Relaxed structures: PbVN2

Hydrostatic pressure was applied to PbVN2. The atoms and the lattice relaxed at each pressure.

PbVN2 (R-3m), unstable to distortion according to a learned potential, relaxed in PBEsol (GPAW):
{"group": "R-3m", "cell": {"a": 2.991, "c": 19.406}, "sites": [["N", "6c", 0, 0, 0.2802], ["Pb", "3b", 0, 0, 0.5], ["V", "3a", 0, 0, 0]]}

PbVN2 (R-3m), at 4 GPa, relaxed in PBEsol (GPAW):
{"group": "R-3m", "cell": {"a": 2.97, "c": 19.154}, "sites": [["N", "6c", 0, 0, 0.2792], ["Pb", "3b", 0, 0, 0.5], ["V", "3a", 0, 0, 0]]}

PbVN2 (R-3m), at 8 GPa, relaxed in PBEsol (GPAW):
{"group": "R-3m", "cell": {"a": 2.951, "c": 18.946}, "sites": [["N", "6c", 0, 0, 0.2784], ["Pb", "3b", 0, 0, 0.5], ["V", "3a", 0, 0, 0]]}

PbVN2 (R-3m), at 12 GPa, relaxed in PBEsol (GPAW):
{"group": "R-3m", "cell": {"a": 2.933, "c": 18.768}, "sites": [["N", "6c", 0, 0, 0.2776], ["Pb", "3b", 0, 0, 0.5], ["V", "3a", 0, 0, 0]]}
